Relaxed structures: PbHfO3

In PbHfO3, every Hf atom was replaced by Ti or Zr. Each began in the structure of PbHfO3, and the atoms and the lattice relaxed within its symmetry.

PbHfO3 (R3c), relaxed in PBEsol (VASP):
{"group": "R3c", "cell": {"a": 5.796, "c": 14.281}, "sites": [["Hf", "6a", 0, 0, 0.2701], ["O", "18b", 0.0125, 0.4587, 0.0315], ["Pb", "6a", 0, 0, 0.0021]]}

PbHfO3 (R3c), relaxed in LDA (Quantum ESPRESSO):
{"group": "R3c", "cell": {"a": 5.761, "c": 14.153}, "sites": [["Hf", "6a", 0, 0, 0.2697], ["O", "18b", 0.0137, 0.4543, 0.0315], ["Pb", "6a", 0, 0, 0.0022]]}

PbHfO3 (R3c), relaxed in vdW-DF-C09 (SIESTA):
{"group": "R3c", "cell": {"a": 5.826, "c": 14.212}, "sites": [["Hf", "6a", 0, 0, 0.2709], ["O", "18b", 0.0078, 0.4517, 0.0281], ["Pb", "6a", 0, 0, 0.0114]]}

PbTiO3 (R3c), unstable to distortion according to a learned potential, relaxed in LDA (Quantum ESPRESSO):
{"group": "R3c", "cell": {"a": 5.505, "c": 13.624}, "sites": [["O", "18b", 0.1666, 0.3389, 0.302], ["Pb", "6a", 0, 0, 0.4931], ["Ti", "6a", 0, 0, 0.2344]]}

PbTiO3 (R3c), unstable to distortion according to a learned potential, relaxed in vdW-DF-C09 (SIESTA):
{"group": "R3c", "cell": {"a": 5.57, "c": 13.715}, "sites": [["O", "18b", 0.1665, 0.336, 0.3046], ["Pb", "6a", 0, 0, 0.4858], ["Ti", "6a", 0, 0, 0.2338]]}

PbZrO3 (R3c), relaxed in LDA (Quantum ESPRESSO):
{"group": "R3c", "cell": {"a": 5.795, "c": 14.242}, "sites": [["O", "18b", 0.0159, 0.4523, 0.0329], ["Pb", "6a", 0, 0, 0.4997], ["Zr", "6a", 0, 0, 0.2682]]}

PbZrO3 (R3c), relaxed in vdW-DF-C09 (SIESTA):
{"group": "R3c", "cell": {"a": 5.864, "c": 14.334}, "sites": [["O", "18b", 0.011, 0.4494, 0.03], ["Pb", "6a", 0, 0, 0.0071], ["Zr", "6a", 0, 0, 0.2695]]}

PbTiO3 (R3m), held on the lattice of PbHfO3, relaxed in PBEsol (VASP):
{"group": "R3m", "cell": {"a": 5.796, "c": 7.14}, "sites": [["O", "9b", 0.0012, 0.5006, 0.0738], ["Pb", "3a", 0, 0, 0.9902], ["Ti", "3a", 0, 0, 0.5215]]}

PbTiO3 (R3m), held on the lattice of PbHfO3, relaxed in LDA (Quantum ESPRESSO):
{"group": "R3m", "cell": {"a": 5.761, "c": 7.074}, "sites": [["O", "9b", 0.0004, 0.5002, 0.0738], ["Pb", "3a", 0, 0, 0.9894], ["Ti", "3a", 0, 0, 0.5223]]}

PbTiO3 (R3m), held on the lattice of PbHfO3, relaxed in vdW-DF-C09 (SIESTA):
{"group": "R3m", "cell": {"a": 5.826, "c": 7.106}, "sites": [["O", "9b", 0.0026, 0.5013, 0.0695], ["Pb", "3a", 0, 0, 0.0035], ["Ti", "3a", 0, 0, 0.5212]]}
